Computed properties of MgPb4Te4Se (C2/m)

MgPb4Te4Se was modelled from MgPb4S4Se (C2/m; itself made from PbS by substitution) by replacing S by Te.

The geometry is from HSE06 (our DFT code, 420 eV cutoff) under symmetry constraints. Values from r2SCAN (our DFT code), the hybrid LC-ωPBE+SOC (our DFT code) and the machine-learned potential PET-OMAD-S follow a separate relaxation.

Computing times, on virtual CPUs of a shared Intel Xeon server
Method | k-points | One run
HSE06 (our DFT code) | 3×3×3 | 82 s on 2 CPUs
r2SCAN (our DFT code) | 7×7×7 | 2.3 min on 4 CPUs
TM (VASP) | 7×7×7 | not given
LC-ωPBE+SOC (our DFT code) | 4×4×4 | 5.5 min on 16 CPUs
PET-OMAD-S | n/a | under 1 s on 1 CPU
One run is the wall time to compute the 10-atom cell from scratch, at fixed geometry with those k-points, plus any analysis of its bands, orbitals and charges, which differs between methods. Semilocal runs correct the energies, forces and stresses of HSE06 (our DFT code) and LC-ωPBE+SOC (our DFT code) for a coarse k-mesh, and a single run's time leaves them out.

LC-ωPBE is a long-range-corrected hybrid that was made for molecules, and leaves out a solid's screening. LC-ωPBE typically makes a semiconductor's gap 4.5 eV too wide. The HSE06 k-mesh is coarse, which can put its gap about 0.1 eV off.

data_MgPb4Te4Se
_symmetry_space_group_name_H-M 'C2/m'
_symmetry_Int_Tables_number 12
_cell_length_a 14.87
_cell_length_b 4.474
_cell_length_c 10.981
_cell_angle_alpha 90
_cell_angle_beta 119.59
_cell_angle_gamma 90
loop_
_atom_site_label
_atom_site_fract_x
_atom_site_fract_y
_atom_site_fract_z
Mg1 0 0 0.5
Te1 0.4079 0 0.5888
Te2 0.1896 0 0.7868
Se1 0 0 0
Pb1 0.1945 0 0.2962
Pb2 0.4038 0 0.0942

Mg has 6 Te at 3.02 to 3.03 Å.

At 0 K, HSE06 finds no imaginary vibration at the zone centre.

Property | Method and value
Band gap (eV) | HSE06 gives 1.20, r2SCAN gives 1.09, LC-ωPBE+SOC gives 3.87
Formation energy (eV/atom) | HSE06 gives −0.585, r2SCAN gives −0.628, PET-OMAD-S gives −0.487
Volume per atom (Å³) | HSE06 gives 31.76, r2SCAN gives 32.01, LC-ωPBE+SOC gives 30.93, PET-OMAD-S gives 30.79
Bulk modulus (GPa) | PET-OMAD-S gives 43
Harmonic-mean electron mass (m_e) | r2SCAN gives 0.201
Harmonic-mean hole mass (m_e) | r2SCAN gives 0.19
Shear modulus (GPa) | PET-OMAD-S gives 21
Debye temperature from elasticity (K) | PET-OMAD-S gives 175

In HSE06 the gap is indirect.